Relaxed structures: MgPt4Ni2Pd2

In MgPt4Ni2Pd2, every Mg atom was replaced by Li or Zn. Each began in the structure of MgPt4Ni2Pd2, and the atoms and the lattice relaxed within its symmetry.

MgPt4Ni2Pd2 (Imm2), spin-polarized, relaxed in r2SCAN:
{"group": "Imm2", "cell": {"a": 3.831, "b": 8.24, "c": 8.175}, "sites": [["Mg", "2a", 0, 0, 0.9974], ["Ni", "4d", 0, 0.3309, 0.6737], ["Pd", "4d", 0, 0.3326, 0.3374], ["Pt", "2a", 0, 0, 0.3161], ["Pt", "2a", 0, 0, 0.6641], ["Pt", "4d", 0, 0.3285, 0.0001]]}

MgPt4Ni2Pd2 (Imm2), spin-polarized, relaxed in HSE06:
{"group": "Imm2", "cell": {"a": 3.85, "b": 8.306, "c": 8.2}, "sites": [["Mg", "2a", 0, 0, 0.9931], ["Ni", "4d", 0, 0.3282, 0.6744], ["Pd", "4d", 0, 0.3337, 0.3392], ["Pt", "2a", 0, 0, 0.316], ["Pt", "2a", 0, 0, 0.6617], ["Pt", "4d", 0, 0.3305, 0.0009]]}

LiPt4Ni2Pd2 (Imm2), spin-polarized, relaxed in PBEsol:
{"group": "Imm2", "cell": {"a": 3.778, "b": 8.045, "c": 8.008}, "sites": [["Li", "2a", 0, 0, 0.9987], ["Ni", "4d", 0, 0.3354, 0.6685], ["Pd", "4d", 0, 0.3343, 0.3391], ["Pt", "2a", 0, 0, 0.3149], ["Pt", "2a", 0, 0, 0.6679], ["Pt", "4d", 0, 0.3256, 0.0017]]}

LiPt4Ni2Pd2 (Imm2), spin-polarized, relaxed in HSE06:
{"group": "Imm2", "cell": {"a": 3.802, "b": 8.227, "c": 8.152}, "sites": [["Li", "2a", 0, 0, 0.9947], ["Ni", "4d", 0, 0.3331, 0.67], ["Pd", "4d", 0, 0.3352, 0.3404], ["Pt", "2a", 0, 0, 0.317], ["Pt", "2a", 0, 0, 0.6649], ["Pt", "4d", 0, 0.328, 0.0013]]}

ZnPt4Ni2Pd2 (Imm2), spin-polarized, relaxed in PBEsol:
{"group": "Imm2", "cell": {"a": 3.802, "b": 8.071, "c": 8.044}, "sites": [["Ni", "4d", 0, 0.336, 0.6677], ["Pd", "4d", 0, 0.3338, 0.3379], ["Pt", "2a", 0, 0, 0.3185], ["Pt", "2a", 0, 0, 0.667], ["Pt", "4d", 0, 0.3271, 0.001], ["Zn", "2a", 0, 0, 0.0015]]}

ZnPt4Ni2Pd2 (Imm2), spin-polarized, relaxed in HSE06:
{"group": "Imm2", "cell": {"a": 3.888, "b": 8.207, "c": 8.089}, "sites": [["Ni", "4d", 0, 0.3312, 0.6713], ["Pd", "4d", 0, 0.3355, 0.3423], ["Pt", "2a", 0, 0, 0.3148], ["Pt", "2a", 0, 0, 0.6638], ["Pt", "4d", 0, 0.3297, 0.0001], ["Zn", "2a", 0, 0, 0.994]]}

ZnPt4Ni2Pd2 (Imm2), held on the lattice of MgPt4Ni2Pd2, spin-polarized, relaxed in r2SCAN:
{"group": "Imm2", "cell": {"a": 3.831, "b": 8.24, "c": 8.175}, "sites": [["Ni", "4d", 0, 0.3335, 0.6706], ["Pd", "4d", 0, 0.3348, 0.3403], ["Pt", "2a", 0, 0, 0.3142], ["Pt", "2a", 0, 0, 0.6651], ["Pt", "4d", 0, 0.3279, 0.0002], ["Zn", "2a", 0, 0, 0.9986]]}

ZnPt4Ni2Pd2 (Imm2), held on the lattice of MgPt4Ni2Pd2, spin-polarized, relaxed in PBEsol:
{"group": "Imm2", "cell": {"a": 3.782, "b": 8.167, "c": 8.139}, "sites": [["Ni", "4d", 0, 0.3354, 0.6678], ["Pd", "4d", 0, 0.3337, 0.3374], ["Pt", "2a", 0, 0, 0.3185], ["Pt", "2a", 0, 0, 0.6665], ["Pt", "4d", 0, 0.3274, 0.0013], ["Zn", "2a", 0, 0, 0.002]]}

ZnPt4Ni2Pd2 (Imm2), held on the lattice of MgPt4Ni2Pd2, spin-polarized, relaxed in HSE06:
{"group": "Imm2", "cell": {"a": 3.849, "b": 8.306, "c": 8.202}, "sites": [["Ni", "4d", 0, 0.33, 0.6715], ["Pd", "4d", 0, 0.3356, 0.3419], ["Pt", "2a", 0, 0, 0.3142], ["Pt", "2a", 0, 0, 0.6636], ["Pt", "4d", 0, 0.3302, 0.0006], ["Zn", "2a", 0, 0, 0.9943]]}
